Relaxed structures: TaMo2N3

One point defect at a time was put into TaMo2N3: N vacancy; Mo vacancy (site 1 of 3). The perfect cell has 36 atoms. Its lattice was held, and the atoms relaxed.

TaMo2N3 (P-31m), relaxed in PBEsol:
{"group": "P-31m", "cell": {"a": 4.946, "c": 5.699}, "sites": [["Mo", "1a", 0, 0, 0], ["Mo", "1b", 0, 0, 0.5], ["Mo", "2c", "1/3", "2/3", 0], ["N", "6k", 0, 0.3367, 0.2487], ["Ta", "2d", "1/3", "2/3", 0.5]]}

TaMo2N3 (P-31m), relaxed in r2SCAN+SOC:
{"group": "P-31m", "cell": {"a": 4.977, "c": 5.726}, "sites": [["Mo", "1a", 0, 0, 0], ["Mo", "1b", 0, 0, 0.5], ["Mo", "2c", "1/3", "2/3", 0], ["N", "6k", 0, 0.3388, 0.2502], ["Ta", "2d", "1/3", "2/3", 0.5]]}

A neutral N vacancy in TaMo2N3 (P-31m), 36-atom cell, relaxed in r2SCAN:
35
Lattice="2.4887 -4.3105 -5.727 -4.9774 0 -5.727 2.4887 4.3105 -5.727" pbc="T T T"
Mo -0.011 0 -14.293
N -1.641 -2.856 -12.88
N 0.832 -1.457 -12.883
N -1.696 0 -12.899
N 0.832 1.457 -12.883
N -1.641 2.856 -12.88
N 3.332 0 -12.834
Mo -2.485 -1.436 -11.454
Mo -2.485 1.436 -11.454
Mo 2.46 -1.44 -11.449
Mo -0.003 0 -11.442
Mo 2.46 1.44 -11.449
N -0.841 -1.481 -10.021
N 1.678 0 -10.017
N -0.841 1.481 -10.021
Ta 0.008 -2.884 -8.585
Ta -2.486 -1.442 -8.606
Ta 2.484 -1.446 -8.592
Mo 0.001 0 -8.592
Ta -2.486 1.442 -8.606
Ta 2.484 1.446 -8.592
Ta 0.008 2.884 -8.585
N 0.829 -1.463 -7.167
N -1.683 0 -7.158
N 0.829 1.463 -7.167
Mo -2.475 -1.453 -5.759
Mo -2.475 1.453 -5.759
Mo -4.926 0 -5.694
Mo 0.013 0 -5.728
N 1.657 -2.867 -4.303
N -0.862 -1.433 -4.296
N 1.683 0 -4.292
N -0.862 1.433 -4.296
N 1.657 2.867 -4.303
Mo -0.002 0 -2.874

A neutral N vacancy in TaMo2N3 (P-31m), 36-atom cell, relaxed in PBEsol:
35
Lattice="2.4731 -4.2836 -5.6986 -4.9463 0 -5.6986 2.4731 4.2836 -5.6986" pbc="T T T"
Mo -0.021 0 -14.216
N -1.636 -2.849 -12.805
N 0.826 -1.438 -12.812
N -1.677 0 -12.819
N 3.315 0 -12.782
N 0.826 1.438 -12.812
N -1.636 2.849 -12.805
Mo 2.46 -1.428 -11.393
Mo -0.005 0 -11.386
Mo 2.46 1.428 -11.393
N -0.834 -1.462 -9.982
N 1.659 0 -9.979
N -0.834 1.462 -9.982
Ta -2.471 -1.432 -8.56
Mo 0.002 0 -8.551
Ta -2.471 1.432 -8.56
Ta 0.004 -2.86 -8.545
Ta 2.469 -1.434 -8.548
Ta 2.469 1.434 -8.548
Ta 0.004 2.86 -8.545
N 0.819 -1.447 -7.126
N -1.664 0 -7.112
N 0.819 1.447 -7.126
Mo -2.457 -1.445 -5.728
Mo 2.473 -1.43 -5.698
Mo -4.922 0 -5.678
Mo 0.009 0 -5.7
Mo -2.457 1.445 -5.728
Mo 2.473 1.43 -5.698
N 1.654 -2.859 -4.284
N -0.848 -1.419 -4.284
N 1.663 0 -4.28
N -0.848 1.419 -4.284
N 1.654 2.859 -4.284
Mo 0 0 -2.86

A neutral N vacancy in TaMo2N3 (P-31m), 36-atom cell, relaxed in r2SCAN+SOC:
35
Lattice="2.4885 -4.3102 -5.7265 -4.977 0 -5.7265 2.4885 4.3102 -5.7265" pbc="T T T"
Mo -0.01 0 -14.293
N -1.641 -2.856 -12.879
N 0.832 -1.456 -12.883
N -1.695 0 -12.899
N 0.832 1.456 -12.883
N -1.641 2.856 -12.879
N 3.332 0 -12.832
Mo -2.485 -1.435 -11.454
Mo -2.485 1.435 -11.454
Mo 2.459 -1.441 -11.448
Mo -0.003 0 -11.441
Mo 2.459 1.441 -11.448
N -0.841 -1.481 -10.019
N 1.679 0 -10.016
N -0.841 1.481 -10.019
Ta 0.009 -2.884 -8.584
Ta -2.485 -1.442 -8.605
Ta 2.484 -1.446 -8.591
Mo 0 0 -8.592
Ta -2.485 1.442 -8.605
Ta 2.484 1.446 -8.591
Ta 0.009 2.884 -8.584
N 0.829 -1.463 -7.167
N -1.683 0 -7.158
N 0.829 1.463 -7.167
Mo -2.475 -1.452 -5.759
Mo -2.475 1.452 -5.759
Mo -4.923 0 -5.693
Mo 0.013 0 -5.728
N 1.657 -2.867 -4.303
N -0.862 -1.434 -4.295
N 1.683 0 -4.291
N -0.862 1.434 -4.295
N 1.657 2.867 -4.303
Mo -0.003 0 -2.873

A neutral Mo vacancy (site 1 of 3) in TaMo2N3 (P-31m), 36-atom cell, relaxed in r2SCAN:
{"group": "R-3m", "cell": {"a": 8.621, "c": 17.181}, "sites": [["Mo", "3b", 0, 0, 0.5], ["Mo", "6c", 0, 0, 0.1606], ["Mo", "6c", 0, 0, 0.3306], ["Mo", "18f", 0, 0.3406, 0], ["N", "18h", 0.0972, 0.5486, 0.5831], ["N", "18h", 0.1084, 0.5542, 0.2505], ["N", "18h", 0.1111, 0.2222, 0.2478], ["Ta", "18g", 0, 0.3344, 0.5]]}

A neutral Mo vacancy (site 1 of 3) in TaMo2N3 (P-31m), 36-atom cell, relaxed in PBEsol:
{"group": "R-3m", "cell": {"a": 8.567, "c": 17.096}, "sites": [["Mo", "3b", 0, 0, 0.5], ["Mo", "6c", 0, 0, 0.1607], ["Mo", "6c", 0, 0, 0.3305], ["Mo", "18f", 0, 0.3373, 0], ["N", "18h", 0.101, 0.5505, 0.5839], ["N", "18h", 0.1096, 0.5548, 0.2508], ["N", "18h", 0.1107, 0.2213, 0.2489], ["Ta", "18g", 0, 0.3341, 0.5]]}

A neutral Mo vacancy (site 1 of 3) in TaMo2N3 (P-31m), 36-atom cell, relaxed in r2SCAN+SOC:
{"group": "R-3m", "cell": {"a": 8.62, "c": 17.179}, "sites": [["Mo", "3b", 0, 0, 0.5], ["Mo", "6c", 0, 0, 0.1606], ["Mo", "6c", 0, 0, 0.3306], ["Mo", "18f", 0, 0.3406, 0], ["N", "18h", 0.0972, 0.5486, 0.5831], ["N", "18h", 0.1084, 0.5542, 0.2505], ["N", "18h", 0.1111, 0.5555, 0.9144], ["Ta", "18g", 0, 0.3344, 0.5]]}
